Relaxed structures: In3GaO6

One point defect at a time was put into In3GaO6: O vacancy (site 2 of 2); Ga-on-In antisite (site 1 of 3). The perfect cell has 40 atoms. Its lattice was held, and the atoms relaxed.

A neutral O vacancy (site 2 of 2) in In3GaO6 (R3), 40-atom cell, relaxed in PBEsol:
39
Lattice="-5.3866 3.11 -4.7394 0 6.2199 4.7394 5.3866 3.11 -4.7394" pbc="T T T"
In 0.037 6.202 -7.468
O -0.728 4.72 -5.944
O 1.648 6.369 -5.922
O -0.969 7.59 -5.942
In 2.681 4.676 -5.175
In -0.01 9.338 -5.153
In -2.717 4.653 -5.129
In -0.012 6.212 -4.385
O -1.981 3.314 -3.477
O 3.462 3.3 -3.525
O -4.251 4.722 -3.482
O 1.157 4.683 -3.491
O -1.895 5.97 -3.484
O 0.731 7.972 -3.492
O -1.559 9.365 -3.53
O 0.816 10.627 -3.498
O 3.434 5.981 -3.415
In 2.701 7.845 -2.756
In -0.037 3.124 -2.677
In -2.691 7.771 -2.707
Ga 2.732 4.533 -2.183
Ga -2.691 4.68 -2.08
Ga -0.024 9.333 -2.103
O -0.723 1.607 -1.159
O 1.669 3.265 -1.178
O -0.96 4.478 -1.162
O -3.415 6.263 -1.188
O -1.032 7.918 -1.208
O 4.307 7.895 -1.211
O -3.659 9.135 -1.18
O 1.738 9.152 -1.215
In 0.228 6.231 -0.545
In -2.65 7.753 0.335
In 2.653 7.786 0.349
In -0.037 3.134 0.388
O -1.489 6.253 1.217
O 0.753 4.873 1.258
O 0.799 7.574 1.317
Ga 0.001 6.231 2.611

A neutral Ga-on-In antisite (site 1 of 3) in In3GaO6 (R3), 40-atom cell, relaxed in PBEsol:
{"group": "R3", "cell": {"a": 10.773, "c": 14.218}, "sites": [["Ga", "3a", 0, 0, 0.6433], ["Ga", "3a", 0, 0, 0.8501], ["Ga", "9b", 0.1682, 0.3375, 0.1874], ["In", "3a", 0, 0, 0.142], ["In", "3a", 0, 0, 0.3585], ["In", "9b", 0.0006, 0.4997, 0.142], ["In", "9b", 0.0008, 0.5005, 0.6389], ["In", "9b", 0.0044, 0.5025, 0.3576], ["O", "9b", 0.0033, 0.6444, 0.7559], ["O", "9b", 0.0044, 0.8327, 0.5849], ["O", "9b", 0.0069, 0.321, 0.5811], ["O", "9b", 0.0166, 0.8524, 0.2497], ["O", "9b", 0.0198, 0.1919, 0.0872], ["O", "9b", 0.1391, 0.0008, 0.7495], ["O", "9b", 0.1697, 0.4771, 0.0866], ["O", "9b", 0.1734, 0.1531, 0.9144]]}
